Relaxed structures: ScCoTiSi2

In ScCoTiSi2, every Co atom was replaced by Mn, Ni or Ir. Each began in the structure of ScCoTiSi2, and the atoms and the lattice relaxed within its symmetry.

ScMnTiSi2 (C2/m), relaxed in PBEsol (Quantum ESPRESSO):
{"group": "C2/m", "cell": {"a": 9.541, "b": 3.876, "c": 9.216, "beta": 118.84}, "sites": [["Mn", "4i", 0.2203, 0.5, 0.8634], ["Sc", "4i", 0.0062, 0, 0.1774], ["Si", "4i", 0.0229, 0.5, 0.3844], ["Si", "4i", 0.1481, 0.5, 0.07], ["Ti", "4i", 0.1753, 0, 0.6098]]}

ScNiTiSi2 (C2/m), relaxed in PBEsol (Quantum ESPRESSO):
{"group": "C2/m", "cell": {"a": 9.321, "b": 3.896, "c": 9.147, "beta": 118.3}, "sites": [["Ni", "4i", 0.2179, 0.5, 0.8499], ["Sc", "4i", 0.0044, 0, 0.1791], ["Si", "4i", 0.0294, 0.5, 0.3867], ["Si", "4i", 0.1501, 0.5, 0.0701], ["Ti", "4i", 0.178, 0, 0.5974]]}

ScIrTiSi2 (C2/m), relaxed in PBEsol (Quantum ESPRESSO):
{"group": "C2/m", "cell": {"a": 9.708, "b": 4.01, "c": 9.204, "beta": 119.21}, "sites": [["Ir", "4i", 0.2205, 0.5, 0.869], ["Sc", "4i", 0.0118, 0, 0.186], ["Si", "4i", 0.0321, 0.5, 0.3877], ["Si", "4i", 0.1414, 0.5, 0.0798], ["Ti", "4i", 0.1728, 0, 0.5974]]}
